Relaxed structures: Pt9AgCu2

One point defect at a time was put into Pt9AgCu2: Ag-on-Cu antisite; Pt vacancy (site 4 of 4); Ag-on-Pt antisite (site 4 of 4). The perfect cell has 48 atoms. Its lattice was held, and the atoms relaxed.

Pt9AgCu2 (P4/mmm), relaxed in r2SCAN:
{"group": "P4/mmm", "cell": {"a": 3.901, "c": 11.68}, "sites": [["Ag", "1c", 0.5, 0.5, 0], ["Cu", "2h", 0.5, 0.5, 0.3366], ["Pt", "1a", 0, 0, 0], ["Pt", "2e", 0, 0.5, 0.5], ["Pt", "2g", 0, 0, 0.3371], ["Pt", "4i", 0, 0.5, 0.1746]]}

Pt9AgCu2 (P4/mmm), relaxed in PBEsol:
{"group": "P4/mmm", "cell": {"a": 3.877, "c": 11.612}, "sites": [["Ag", "1c", 0.5, 0.5, 0], ["Cu", "2h", 0.5, 0.5, 0.3364], ["Pt", "1a", 0, 0, 0], ["Pt", "2e", 0, 0.5, 0.5], ["Pt", "2g", 0, 0, 0.3368], ["Pt", "4i", 0, 0.5, 0.174]]}

A neutral Ag-on-Cu antisite in Pt9AgCu2 (P4/mmm), 48-atom cell, relaxed in r2SCAN:
{"group": "I4mm", "cell": {"a": 7.803, "c": 23.36}, "sites": [["Ag", "2a", 0, 0, 0.2506], ["Ag", "2a", 0, 0, 0.4186], ["Ag", "2a", 0, 0, 0.7494], ["Ag", "4b", 0, 0.5, 0.2491], ["Cu", "2a", 0, 0, 0.0823], ["Cu", "2a", 0, 0, 0.5811], ["Cu", "2a", 0, 0, 0.9181], ["Cu", "4b", 0, 0.5, 0.0826], ["Cu", "4b", 0, 0.5, 0.4183], ["Pt", "8c", 0.2463, 0.2463, 0.9186], ["Pt", "8c", 0.2494, 0.2494, 0.0819], ["Pt", "8c", 0.2497, 0.2497, 0.7495], ["Pt", "8d", 0, 0.2486, 0.0006], ["Pt", "8d", 0, 0.249, 0.8366], ["Pt", "8d", 0, 0.2495, 0.1629], ["Pt", "8d", 0, 0.2497, 0.6625], ["Pt", "8d", 0, 0.2547, 0.3359], ["Pt", "8d", 0, 0.2552, 0.5014]]}

A neutral Ag-on-Cu antisite in Pt9AgCu2 (P4/mmm), 48-atom cell, relaxed in PBEsol:
{"group": "I4mm", "cell": {"a": 7.755, "c": 23.225}, "sites": [["Ag", "2a", 0, 0, 0.2505], ["Ag", "2a", 0, 0, 0.4185], ["Ag", "2a", 0, 0, 0.7495], ["Ag", "4b", 0, 0.5, 0.2492], ["Cu", "2a", 0, 0, 0.0823], ["Cu", "2a", 0, 0, 0.5813], ["Cu", "2a", 0, 0, 0.9181], ["Cu", "4b", 0, 0.5, 0.0826], ["Cu", "4b", 0, 0.5, 0.4182], ["Pt", "8c", 0.2465, 0.2465, 0.9184], ["Pt", "8c", 0.2494, 0.2494, 0.082], ["Pt", "8c", 0.2497, 0.2497, 0.7496], ["Pt", "8d", 0, 0.2487, 0.0005], ["Pt", "8d", 0, 0.2491, 0.8364], ["Pt", "8d", 0, 0.2496, 0.1632], ["Pt", "8d", 0, 0.2497, 0.6628], ["Pt", "8d", 0, 0.2543, 0.3357], ["Pt", "8d", 0, 0.2547, 0.5013]]}

A neutral Pt vacancy (site 4 of 4) in Pt9AgCu2 (P4/mmm), 48-atom cell, relaxed in r2SCAN:
{"group": "Imm2", "cell": {"a": 7.803, "b": 7.803, "c": 23.36}, "sites": [["Ag", "4d", 0, 0.239, 0.254], ["Ag", "4d", 0, 0.2468, 0.7496], ["Cu", "4d", 0, 0.2449, 0.4156], ["Cu", "4d", 0, 0.2491, 0.5815], ["Cu", "4d", 0, 0.2494, 0.0818], ["Cu", "4d", 0, 0.2508, 0.9185], ["Pt", "2a", 0, 0, 0.0004], ["Pt", "2a", 0, 0, 0.1643], ["Pt", "2a", 0, 0, 0.4984], ["Pt", "2a", 0, 0, 0.6616], ["Pt", "2a", 0, 0, 0.8373], ["Pt", "2b", 0, 0.5, 0.1638], ["Pt", "2b", 0, 0.5, 0.3371], ["Pt", "2b", 0, 0.5, 0.5], ["Pt", "2b", 0, 0.5, 0.6619], ["Pt", "2b", 0, 0.5, 0.8375], ["Pt", "2b", 0, 0.5, 0.9999], ["Pt", "4c", 0.2452, 0.5, 0.2499], ["Pt", "4c", 0.2452, 0, 0.4163], ["Pt", "4c", 0.2457, 0.5, 0.7515], ["Pt", "4c", 0.2487, 0.5, 0.4184], ["Pt", "4c", 0.2487, 0.5, 0.0812], ["Pt", "4c", 0.2499, 0, 0.0817], ["Pt", "8e", 0.248, 0.2497, 0.1635], ["Pt", "8e", 0.2483, 0.2523, 0.8374], ["Pt", "8e", 0.2492, 0.2493, 0.4993]]}

A neutral Pt vacancy (site 4 of 4) in Pt9AgCu2 (P4/mmm), 48-atom cell, relaxed in PBEsol:
{"group": "Imm2", "cell": {"a": 7.755, "b": 7.755, "c": 23.225}, "sites": [["Ag", "4d", 0, 0.2401, 0.2537], ["Ag", "4d", 0, 0.2474, 0.7497], ["Cu", "4d", 0, 0.2453, 0.4158], ["Cu", "4d", 0, 0.2493, 0.5816], ["Cu", "4d", 0, 0.2495, 0.0819], ["Cu", "4d", 0, 0.2508, 0.9183], ["Pt", "2a", 0, 0, 0.0003], ["Pt", "2a", 0, 0, 0.1645], ["Pt", "2a", 0, 0, 0.4987], ["Pt", "2a", 0, 0, 0.662], ["Pt", "2a", 0, 0, 0.837], ["Pt", "2b", 0, 0.5, 0.1639], ["Pt", "2b", 0, 0.5, 0.3369], ["Pt", "2b", 0, 0.5, 0.5], ["Pt", "2b", 0, 0.5, 0.6624], ["Pt", "2b", 0, 0.5, 0.8373], ["Pt", "2b", 0, 0.5, 0.9996], ["Pt", "4c", 0.2449, 0, 0.4162], ["Pt", "4c", 0.2457, 0.5, 0.2499], ["Pt", "4c", 0.2465, 0.5, 0.7514], ["Pt", "4c", 0.2486, 0.5, 0.0813], ["Pt", "4c", 0.2488, 0.5, 0.4183], ["Pt", "4c", 0.2499, 0, 0.0818], ["Pt", "8e", 0.2482, 0.2498, 0.1637], ["Pt", "8e", 0.2489, 0.2522, 0.8371], ["Pt", "8e", 0.2492, 0.2494, 0.4994]]}

A neutral Ag-on-Pt antisite (site 4 of 4) in Pt9AgCu2 (P4/mmm), 48-atom cell, relaxed in r2SCAN:
48
Lattice="0 7.8028 0 -7.8028 0 0 3.9014 3.9014 11.6802" pbc="T T T"
Ag -5.869 1.951 0.017
Ag -1.934 1.951 0.017
Pt -3.901 1.951 2.04
Ag 0 1.951 2.026
Pt -5.844 3.933 2.041
Pt -1.959 3.933 2.041
Pt -3.901 5.852 2.04
Pt 0 5.852 2.029
Pt -5.844 7.771 2.041
Pt -1.959 7.771 2.041
Cu -5.846 1.951 3.928
Cu -1.957 1.951 3.928
Pt -3.901 3.899 3.947
Pt 0 3.935 3.942
Cu -5.849 5.852 3.946
Cu -1.954 5.852 3.946
Pt -3.901 7.805 3.947
Pt 0 7.769 3.942
Pt 0 1.951 5.814
Pt -1.95 3.9 5.842
Pt 1.95 3.9 5.842
Pt -1.95 7.805 5.842
Pt 1.95 7.805 5.842
Pt -3.901 5.852 5.854
Pt 0 5.852 5.877
Pt -3.901 9.753 5.851
Pt -3.901 3.902 7.744
Pt 0 3.9 7.741
Pt -3.901 7.802 7.744
Pt 0 7.805 7.741
Cu -1.943 9.753 7.742
Cu 1.943 9.753 7.742
Cu -1.957 5.852 7.756
Cu 1.957 5.852 7.756
Pt -1.95 3.905 9.641
Pt 1.95 3.905 9.641
Pt 0 5.852 9.639
Pt -1.95 7.799 9.641
Pt 1.95 7.799 9.641
Pt -3.901 9.753 9.612
Pt 0 9.753 9.624
Pt -3.901 5.852 9.653
Pt 0 3.915 11.672
Pt -3.901 7.838 11.666
Pt 0 7.789 11.672
Ag -1.935 9.753 11.665
Ag 1.935 9.753 11.665
Pt -3.901 11.669 11.666

A neutral Ag-on-Pt antisite (site 4 of 4) in Pt9AgCu2 (P4/mmm), 48-atom cell, relaxed in PBEsol:
48
Lattice="0 7.755 0 -7.755 0 0 3.8775 3.8775 11.6124" pbc="T T T"
Ag -5.83 1.939 0.014
Ag -1.925 1.939 0.014
Pt -3.877 1.939 2.022
Ag 0 1.939 2.011
Pt -5.808 3.905 2.022
Pt -1.947 3.905 2.022
Pt -3.877 5.816 2.022
Pt 0 5.816 2.012
Pt -5.808 7.727 2.022
Pt -1.947 7.727 2.022
Cu -5.812 1.939 3.904
Cu -1.943 1.939 3.904
Pt -3.877 3.875 3.92
Pt 0 3.908 3.916
Cu -5.813 5.816 3.919
Cu -1.942 5.816 3.919
Pt 0 7.724 3.916
Pt -3.877 7.757 3.92
Pt 0 1.939 5.785
Pt -1.939 3.876 5.809
Pt 1.939 3.876 5.809
Pt -3.877 5.816 5.818
Pt 0 5.816 5.836
Pt -1.939 7.757 5.809
Pt 1.939 7.757 5.809
Pt -3.877 9.694 5.816
Pt -3.877 3.878 7.704
Pt 0 3.876 7.699
Cu -1.944 5.816 7.711
Cu 1.944 5.816 7.711
Pt -3.877 7.755 7.704
Pt 0 7.756 7.699
Cu -1.933 9.694 7.7
Cu 1.933 9.694 7.7
Pt -1.938 3.881 9.591
Pt 1.938 3.881 9.591
Pt -3.877 5.816 9.602
Pt 0 5.816 9.588
Pt -1.938 7.751 9.591
Pt 1.938 7.751 9.591
Pt -3.877 9.694 9.568
Pt 0 9.694 9.577
Pt 0 3.889 11.604
Pt 0 7.743 11.604
Pt -3.877 7.785 11.599
Ag -1.925 9.694 11.6
Ag 1.925 9.694 11.6
Pt -3.877 11.602 11.599
